Relaxed structures from a DFT study of interstitial Al in SnO2 (P42/mnm)

They can include metastable forms and reference structures, such as a clean host or a free molecule. Learned potentials proposed many of the starting structures, and made any amorphous part.

A periodic cell (AlO48Sn24, charge +3), relaxed in r2SCAN:
73
Lattice="9.5187 0 0 0 9.5187 0 0 0 9.6027" pbc="T T T"
Al 2.381 0.024 0.001
Sn 9.202 0.105 0.001
O 1.4 1.528 0
O 6.291 1.497 0
O 3.327 3.329 0
O 8.111 3.271 0
Sn 4.775 4.799 0
Sn 9.5 4.764 0
O 1.432 6.234 0
O 6.164 6.293 0
O 3.357 8.034 0
O 7.98 8.069 0
Sn 5.073 9.457 0
O 3.624 0.762 1.371
O 1.132 8.8 1.372
Sn 2.399 2.524 1.632
Sn 7.132 2.468 1.632
O 0.936 3.907 1.614
O 5.707 3.904 1.593
O 3.822 5.657 1.614
O 8.57 5.662 1.593
Sn 2.358 7.039 1.634
Sn 7.143 7.097 1.632
O 8.539 0.951 1.669
O 5.736 8.613 1.67
Sn 0.05 0.045 3.203
O 1.473 1.507 3.17
O 6.098 1.509 3.157
O 3.385 3.283 3.215
O 8.062 3.292 3.235
Sn 4.795 4.793 3.224
Sn 9.481 4.771 3.224
O 1.372 6.279 3.216
O 6.214 6.272 3.235
O 3.284 8.056 3.171
O 8.176 8.054 3.157
Sn 4.707 9.517 3.204
O 3.768 0.892 4.801
O 8.568 0.909 4.801
Sn 7.086 2.34 4.801
Sn 2.38 2.409 4.801
O 0.953 3.877 4.801
O 5.709 3.863 4.801
O 3.803 5.686 4.802
O 8.567 5.7 4.802
Sn 2.376 7.154 4.801
Sn 7.19 7.224 4.801
O 0.988 8.671 4.801
O 5.707 8.653 4.802
Sn 0.049 0.045 6.4
Sn 4.707 -0.001 6.399
O 1.473 1.507 6.433
O 6.099 1.51 6.446
O 3.386 3.283 6.388
O 8.062 3.291 6.367
Sn 4.795 4.793 6.379
Sn 9.481 4.77 6.379
O 1.372 6.279 6.388
O 6.215 6.272 6.368
O 3.283 8.057 6.432
O 8.176 8.054 6.446
O 8.54 0.95 7.934
O 5.736 8.613 7.933
Sn 2.399 2.524 7.971
Sn 7.132 2.467 7.971
O 0.937 3.907 7.989
O 5.706 3.904 8.01
O 3.822 5.658 7.989
O 8.57 5.662 8.011
Sn 2.358 7.039 7.969
Sn 7.143 7.096 7.971
O 3.625 0.763 8.23
O 1.133 8.8 8.233

A periodic cell (AlO96Sn48, charge +3), relaxed in r2SCAN:
145
Lattice="-9.5187 -9.5187 0 9.5187 -9.5187 0 0 -9.5187 9.6027" pbc="T T T"
O 1.395 -17.541 0
O -1.419 -15.782 0
Sn -4.751 -14.281 0
Sn -0.01 -14.275 0
Sn 4.764 -14.256 0
O -3.342 -12.772 0
O 1.446 -12.829 0
O 6.205 -12.821 0
O -6.155 -11.013 0
O 3.32 -10.993 0
O -1.52 -10.937 0
Sn -4.437 -9.59 0
Al -7.138 -9.517 0
Sn -0.013 -9.503 0
Sn 4.77 -9.532 0
Sn 9.197 -9.446 0
O 6.277 -8.098 0
O -3.289 -7.998 0
O 1.438 -8.043 0
O -6.207 -6.214 0
O -1.447 -6.215 0
O 3.312 -6.208 0
Sn -0.006 -4.779 0
O 1.447 -3.304 0
O -1.472 -1.518 0
O -8.378 -10.26 1.371
O -5.9 -8.776 1.37
Sn -2.409 -16.623 1.618
Sn 2.393 -16.537 1.637
O -3.824 -15.175 1.596
O 0.916 -15.178 1.607
O -5.676 -13.377 1.607
O -0.936 -13.38 1.596
O 3.814 -13.375 1.609
Sn -7.153 -12.017 1.637
Sn -2.351 -11.932 1.617
Sn 2.37 -11.895 1.594
Sn 7.119 -11.936 1.615
O 0.913 -10.442 1.587
O 5.711 -10.444 1.605
O -0.953 -8.592 1.605
O 3.844 -8.595 1.588
Sn -2.36 -7.1 1.615
Sn 2.387 -7.141 1.594
O -3.83 -5.666 1.599
O 0.943 -5.661 1.609
O -0.93 -3.851 1.599
O -0.956 -18.106 1.669
O -3.804 -10.449 1.669
O -1.37 -20.51 3.158
Sn 0.042 -19.016 3.216
O -3.334 -17.57 3.202
O 1.479 -17.562 3.179
O 3.366 -15.772 3.223
O -6.195 -15.739 3.193
O -1.458 -15.742 3.213
Sn -4.741 -14.284 3.218
Sn -0.02 -14.271 3.218
Sn 4.773 -14.261 3.206
O -8.126 -12.784 3.223
O -3.303 -12.813 3.213
O 1.435 -12.816 3.193
O 6.218 -12.804 3.223
O -6.239 -10.993 3.18
O -1.427 -10.985 3.202
O 3.309 -10.981 3.19
Sn -4.802 -9.538 3.216
Sn 0.005 -9.512 3.188
Sn 4.753 -9.524 3.188
O 1.448 -8.055 3.191
O -3.39 -8.044 3.158
O -1.459 -6.231 3.224
Sn -0.015 -4.775 3.206
Sn -2.354 -21.39 4.798
Sn 2.378 -21.419 4.828
O -3.824 -19.946 4.797
O 0.958 -19.93 4.795
O -0.937 -18.127 4.806
O 3.799 -18.144 4.795
Sn -2.406 -16.683 4.804
Sn 2.38 -16.655 4.827
O -8.58 -15.195 4.805
O -3.825 -15.199 4.811
O 0.938 -15.195 4.798
O 5.694 -15.199 4.792
O -5.699 -13.36 4.798
O -0.936 -13.356 4.811
O 3.82 -13.36 4.805
O 8.583 -13.356 4.792
Sn -2.355 -11.871 4.804
Sn 2.378 -11.9 4.775
O -3.824 -10.428 4.806
O 0.958 -10.411 4.808
O -0.937 -8.609 4.797
O 3.799 -8.625 4.807
Sn -2.406 -7.165 4.798
Sn 2.38 -7.136 4.775
Sn -0.019 -23.79 6.385
O 1.435 -22.334 6.41
O -1.427 -20.504 6.4
O 3.31 -20.5 6.412
Sn -4.803 -19.057 6.387
Sn 0.005 -19.031 6.415
Sn 4.753 -19.043 6.415
O -3.391 -17.563 6.445
O 1.448 -17.574 6.412
O 6.185 -17.57 6.4
O -6.152 -15.772 6.38
O -1.459 -15.75 6.379
O 3.323 -15.74 6.409
O 8.061 -15.742 6.389
Sn -4.745 -14.261 6.396
Sn -0.015 -14.294 6.396
Sn 4.777 -14.284 6.385
O -3.301 -12.804 6.38
O 1.392 -12.784 6.38
O 6.216 -12.813 6.389
O -1.37 -10.992 6.445
O 3.279 -10.993 6.423
Sn 0.042 -9.498 6.387
O 1.478 -8.043 6.423
O -3.804 -19.968 7.934
O 8.562 -18.106 7.934
O 0.916 -24.697 7.995
O -0.936 -22.899 8.007
O 3.814 -22.894 7.994
Sn -2.351 -21.451 7.985
Sn 2.37 -21.414 8.009
O 0.913 -19.96 8.015
O 5.711 -19.963 7.997
O -0.953 -18.11 7.997
O 3.844 -18.114 8.015
Sn 2.387 -16.66 8.008
Sn -2.36 -16.618 7.987
Sn 7.109 -16.622 7.985
Sn -7.126 -16.538 7.965
O -3.83 -15.184 8.004
O 0.943 -15.18 7.994
O 5.694 -15.175 8.007
O -0.93 -13.37 8.004
O 3.842 -13.377 7.996
Sn 2.365 -12.017 7.966
Sn -2.4 -11.936 7.988
O -5.901 -18.295 8.232
O 1.14 -10.26 8.232

A periodic cell (AlO48Sn24, charge +3), relaxed in HSE06:
73
Lattice="9.5187 0 0 0 9.5187 0 0 0 9.6027" pbc="T T T"
Al 2.378 0.023 0.001
Sn 9.203 0.09 0
O 1.401 1.525 0
O 6.292 1.5 0
O 3.316 3.326 0
O 8.105 3.272 0
Sn 4.777 4.795 0
Sn 9.498 4.77 0
O 1.44 6.237 0
O 6.171 6.291 0
O 3.357 8.04 0
O 7.982 8.064 0
Sn 5.076 9.472 0
O 3.627 0.763 1.369
O 1.127 8.8 1.374
Sn 2.394 2.526 1.634
Sn 7.13 2.466 1.632
O 0.932 3.906 1.612
O 5.701 3.901 1.594
O 3.825 5.658 1.611
O 8.575 5.663 1.594
Sn 2.362 7.038 1.631
Sn 7.144 7.096 1.632
O 8.546 0.944 1.658
O 5.73 8.619 1.659
Sn 0.041 0.052 3.208
O 1.473 1.509 3.172
O 6.107 1.506 3.161
O 3.375 3.283 3.212
O 8.057 3.29 3.231
Sn 4.795 4.793 3.222
Sn 9.48 4.771 3.223
O 1.382 6.281 3.212
O 6.218 6.274 3.231
O 3.283 8.054 3.171
O 8.168 8.057 3.16
Sn 4.715 9.512 3.207
O 3.778 0.888 4.801
O 8.569 0.915 4.801
Sn 7.086 2.35 4.802
Sn 2.382 2.409 4.801
O 0.948 3.878 4.802
O 5.701 3.867 4.801
O 3.809 5.686 4.801
O 8.575 5.697 4.801
Sn 2.376 7.154 4.802
Sn 7.189 7.214 4.802
O 5.705 8.649 4.802
O 0.98 8.674 4.802
Sn 0.041 0.053 6.395
O 1.473 1.509 6.431
O 6.107 1.506 6.442
O 3.375 3.283 6.391
O 8.057 3.29 6.373
Sn 4.795 4.792 6.38
Sn 9.481 4.771 6.38
O 1.382 6.28 6.392
O 6.218 6.273 6.372
O 3.283 8.055 6.432
O 8.169 8.058 6.442
Sn 4.715 9.512 6.397
O 8.546 0.944 7.945
O 5.73 8.619 7.944
Sn 2.394 2.525 7.969
Sn 7.131 2.466 7.971
O 0.932 3.906 7.992
O 5.701 3.901 8.009
O 3.825 5.658 7.991
O 8.575 5.663 8.009
Sn 2.362 7.038 7.972
Sn 7.145 7.096 7.971
O 3.628 0.763 8.232
O 1.128 8.8 8.231

A periodic cell (AlO48Sn24, charge +2, net moment 1 μB), relaxed in HSE06:
73
Lattice="9.5187 0 0 0 9.5187 0 0 0 9.6027" pbc="T T T"
Al 2.38 0.023 0.001
Sn 9.205 0.101 0.001
O 1.4 1.528 0
O 6.288 1.498 0
O 3.322 3.33 0.001
O 8.108 3.272 0
Sn 4.775 4.798 0
Sn 9.501 4.765 0
O 1.435 6.234 0
O 6.168 6.291 0
O 3.356 8.035 0
O 7.986 8.067 0
Sn 5.071 9.462 -0.001
O 3.624 0.766 1.375
O 1.132 8.797 1.371
Sn 2.395 2.523 1.633
Sn 7.13 2.465 1.632
O 0.935 3.909 1.613
O 5.708 3.905 1.592
O 3.822 5.655 1.615
O 8.569 5.659 1.594
Sn 2.362 7.04 1.634
Sn 7.145 7.098 1.633
O 8.539 0.947 1.665
O 5.736 8.616 1.663
Sn 0.048 0.048 3.205
O 1.471 1.514 3.174
O 6.102 1.51 3.16
O 3.379 3.285 3.212
O 8.06 3.292 3.232
Sn 4.795 4.792 3.224
Sn 9.48 4.771 3.224
O 1.378 6.277 3.213
O 6.215 6.271 3.232
O 3.285 8.05 3.175
O 8.173 8.053 3.161
Sn 4.707 9.516 3.204
O 3.772 0.892 4.802
O 8.568 0.909 4.803
Sn 7.087 2.344 4.802
Sn 2.381 2.41 4.801
O 0.951 3.88 4.8
O 5.707 3.866 4.801
O 3.806 5.683 4.803
O 8.569 5.697 4.802
Sn 2.376 7.154 4.802
Sn 7.188 7.22 4.801
O 0.985 8.671 4.801
O 5.708 8.655 4.8
Sn 0.049 0.047 6.399
O 1.471 1.513 6.429
O 6.103 1.511 6.443
O 3.379 3.286 6.391
O 8.06 3.292 6.371
Sn 4.795 4.792 6.379
Sn 9.481 4.772 6.379
O 1.378 6.278 6.391
O 6.216 6.271 6.371
O 3.286 8.05 6.429
O 8.173 8.053 6.442
Sn 4.708 9.516 6.397
O 8.54 0.947 7.941
O 5.736 8.616 7.938
Sn 2.395 2.523 7.97
Sn 7.131 2.466 7.971
O 0.935 3.909 7.988
O 5.707 3.905 8.009
O 3.822 5.655 7.991
O 8.569 5.659 8.011
Sn 2.362 7.04 7.97
Sn 7.145 7.098 7.97
O 3.625 0.766 8.232
O 1.133 8.797 8.229

A periodic cell (AlO48Sn24, charge +3), relaxed in DD-RSH-CAM:
73
Lattice="9.5187 0 0 0 9.5187 0 0 0 9.6027" pbc="T T T"
Al 2.38 0.023 0.001
Sn 9.218 0.071 0
O 1.418 1.512 0
O 6.296 1.501 0
O 3.301 3.333 0
O 8.088 3.29 0
Sn 4.779 4.787 0
Sn 9.497 4.776 0
O 1.456 6.231 0
O 6.187 6.274 0
O 3.339 8.051 0
O 7.979 8.063 0
Sn 5.057 9.493 0
O 3.627 0.766 1.366
O 1.129 8.796 1.367
O 8.555 0.942 1.647
Sn 2.383 2.52 1.629
Sn 7.134 2.463 1.629
O 0.921 3.901 1.608
O 5.692 3.891 1.599
O 3.835 5.663 1.608
O 8.583 5.673 1.598
Sn 2.373 7.043 1.631
Sn 7.143 7.101 1.629
O 5.72 8.622 1.647
Sn 0.032 0.058 3.208
O 1.47 1.51 3.176
O 6.125 1.497 3.163
O 3.353 3.291 3.208
O 8.048 3.298 3.227
Sn 4.786 4.792 3.22
Sn 9.489 4.772 3.22
O 1.403 6.272 3.209
O 6.227 6.265 3.227
O 3.288 8.053 3.177
O 8.151 8.066 3.164
Sn 4.726 9.504 3.211
O 3.795 0.892 4.801
O 8.577 0.929 4.801
Sn 2.383 2.404 4.801
Sn 7.087 2.359 4.801
O 0.937 3.871 4.802
O 5.689 3.866 4.802
O 3.819 5.692 4.801
O 8.586 5.697 4.801
Sn 2.374 7.16 4.802
Sn 7.188 7.204 4.801
O 5.699 8.634 4.802
O 0.961 8.672 4.801
Sn 0.032 0.059 6.394
O 1.469 1.51 6.427
O 6.125 1.498 6.44
O 3.353 3.292 6.395
O 8.049 3.298 6.376
Sn 4.786 4.792 6.383
Sn 9.489 4.772 6.383
O 1.403 6.272 6.394
O 6.227 6.265 6.376
O 3.287 8.053 6.426
O 8.151 8.066 6.439
Sn 4.725 9.505 6.393
O 8.555 0.942 7.956
Sn 2.384 2.52 7.974
Sn 7.133 2.463 7.974
O 0.921 3.901 7.995
O 5.692 3.891 8.005
O 3.835 5.663 7.995
O 8.583 5.673 8.005
Sn 2.373 7.043 7.972
Sn 7.142 7.101 7.974
O 5.72 8.621 7.956
O 3.628 0.767 8.235
O 1.13 8.796 8.238

A periodic cell (AlO48Sn24, charge +2, net moment 1 μB), relaxed in DD-RSH-CAM:
73
Lattice="9.5187 0 0 0 9.5187 0 0 0 9.6027" pbc="T T T"
Al 2.379 0.023 0.001
Sn 9.213 0.074 0.001
O 1.415 1.51 0
O 6.293 1.504 0
O 3.305 3.334 0.001
O 8.091 3.292 0
Sn 4.78 4.786 0
Sn 9.495 4.778 0
O 1.452 6.229 0
O 6.184 6.272 0
O 3.343 8.054 0
O 7.982 8.059 0
Sn 5.064 9.489 -0.001
O 3.623 0.767 1.367
O 1.132 8.796 1.363
Sn 2.388 2.521 1.631
Sn 7.133 2.464 1.63
O 0.924 3.899 1.605
O 5.696 3.892 1.597
O 3.832 5.664 1.608
O 8.58 5.671 1.599
Sn 2.369 7.043 1.63
Sn 7.143 7.099 1.629
O 5.725 8.617 1.649
O 8.55 0.945 1.651
Sn 0.03 0.056 3.212
O 1.467 1.512 3.176
O 6.124 1.501 3.164
O 3.357 3.296 3.21
O 8.052 3.301 3.227
Sn 4.788 4.791 3.219
Sn 9.488 4.772 3.219
O 1.4 6.267 3.209
O 6.223 6.262 3.227
O 3.289 8.052 3.176
O 8.151 8.062 3.164
Sn 4.725 9.508 3.21
O 3.79 0.896 4.802
O 8.573 0.928 4.804
Sn 2.382 2.407 4.801
Sn 7.09 2.359 4.802
O 0.939 3.872 4.8
O 5.692 3.866 4.801
O 3.818 5.691 4.803
O 8.583 5.697 4.802
Sn 2.374 7.156 4.802
Sn 7.185 7.205 4.801
O 5.702 8.635 4.799
O 0.967 8.668 4.801
Sn 0.031 0.055 6.393
O 1.467 1.512 6.427
O 6.124 1.501 6.439
O 3.357 3.297 6.393
O 8.053 3.301 6.376
Sn 4.788 4.791 6.384
Sn 9.488 4.772 6.384
O 1.4 6.267 6.394
O 6.223 6.262 6.376
O 3.29 8.051 6.427
O 8.152 8.062 6.439
Sn 4.726 9.508 6.391
O 8.55 0.946 7.954
Sn 2.388 2.521 7.972
Sn 7.133 2.465 7.973
O 0.924 3.899 7.995
O 5.696 3.892 8.004
O 3.832 5.664 7.998
O 8.579 5.672 8.006
Sn 2.369 7.043 7.973
Sn 7.143 7.099 7.974
O 5.726 8.618 7.951
O 3.624 0.767 8.241
O 1.133 8.796 8.235
